Relaxed structures: Sr2RuAlO6

In Sr2RuAlO6, one Sr atom in 8 was replaced by Na, Ba or La. All runs used one cell of 40 atoms, in which the atoms and the lattice relaxed.

Na substituting for Sr in Sr2RuAlO6 (Fm-3m), 1 in 8, spin-polarized, not the ground state, relaxed in r2SCAN (VASP):
{"group": "P-43m", "cell": {"a": 7.679}, "sites": [["Al", "4e", 0.2484, 0.2484, 0.2484], ["Na", "1a", 0, 0, 0], ["O", "12i", 0.0026, 0.2517, 0.2517], ["O", "12i", 0.2498, 0.2498, 0.4972], ["Ru", "4e", 0.2482, 0.2482, 0.7518], ["Sr", "1b", 0.5, 0.5, 0.5], ["Sr", "3c", 0, 0.5, 0.5], ["Sr", "3d", 0, 0, 0.5]]}

Na substituting for Sr in Sr2RuAlO6 (Fm-3m), 1 in 8, spin-polarized, not the ground state, relaxed in PBEsol (VASP) (doubtful):
{"group": "P-43m", "cell": {"a": 7.644}, "sites": [["Al", "4e", 0.2485, 0.2485, 0.2485], ["Na", "1a", 0, 0, 0], ["O", "12i", 0.0026, 0.2518, 0.2518], ["O", "12i", 0.2499, 0.2499, 0.4971], ["Ru", "4e", 0.2485, 0.2485, 0.7515], ["Sr", "1b", 0.5, 0.5, 0.5], ["Sr", "3c", 0, 0.5, 0.5], ["Sr", "3d", 0, 0, 0.5]]}

Ba substituting for Sr in Sr2RuAlO6 (Fm-3m), 1 in 8, spin-polarized, not the ground state, relaxed in r2SCAN (VASP):
{"group": "P-43m", "cell": {"a": 7.731}, "sites": [["Al", "4e", 0.2511, 0.2511, 0.2511], ["Ba", "1a", 0, 0, 0], ["O", "12i", 0.0028, 0.2535, 0.2535], ["O", "12i", 0.251, 0.251, 0.497], ["Ru", "4e", 0.2512, 0.2512, 0.7488], ["Sr", "1b", 0.5, 0.5, 0.5], ["Sr", "3c", 0, 0.5, 0.5], ["Sr", "3d", 0, 0, 0.5]]}

Ba substituting for Sr in Sr2RuAlO6 (Fm-3m), 1 in 8, spin-polarized, not the ground state, relaxed in PBEsol (VASP):
{"group": "P-43m", "cell": {"a": 7.698}, "sites": [["Al", "4e", 0.2508, 0.2508, 0.2508], ["Ba", "1a", 0, 0, 0], ["O", "12i", 0.0027, 0.2532, 0.2532], ["O", "12i", 0.2508, 0.2508, 0.4971], ["Ru", "4e", 0.2511, 0.2511, 0.7489], ["Sr", "1b", 0.5, 0.5, 0.5], ["Sr", "3c", 0, 0.5, 0.5], ["Sr", "3d", 0, 0, 0.5]]}

La substituting for Sr in Sr2RuAlO6 (Fm-3m), 1 in 8, spin-polarized, not the ground state, relaxed in r2SCAN (VASP):
{"group": "P-43m", "cell": {"a": 7.71}, "sites": [["Al", "4e", 0.2508, 0.2508, 0.2508], ["La", "1a", 0, 0, 0], ["O", "12i", 0.0039, 0.246, 0.246], ["O", "12i", 0.2492, 0.2492, 0.4961], ["Ru", "4e", 0.2506, 0.2506, 0.7494], ["Sr", "1b", 0.5, 0.5, 0.5], ["Sr", "3c", 0, 0.5, 0.5], ["Sr", "3d", 0, 0, 0.5]]}

La substituting for Sr in Sr2RuAlO6 (Fm-3m), 1 in 8, spin-polarized, not the ground state, relaxed in PBEsol (VASP):
{"group": "P-43m", "cell": {"a": 7.681}, "sites": [["Al", "4e", 0.2507, 0.2507, 0.2507], ["La", "1a", 0, 0, 0], ["O", "12i", 0.0036, 0.2456, 0.2456], ["O", "12i", 0.2491, 0.2491, 0.4964], ["Ru", "4e", 0.2504, 0.2504, 0.7496], ["Sr", "1b", 0.5, 0.5, 0.5], ["Sr", "3c", 0, 0.5, 0.5], ["Sr", "3d", 0, 0, 0.5]]}
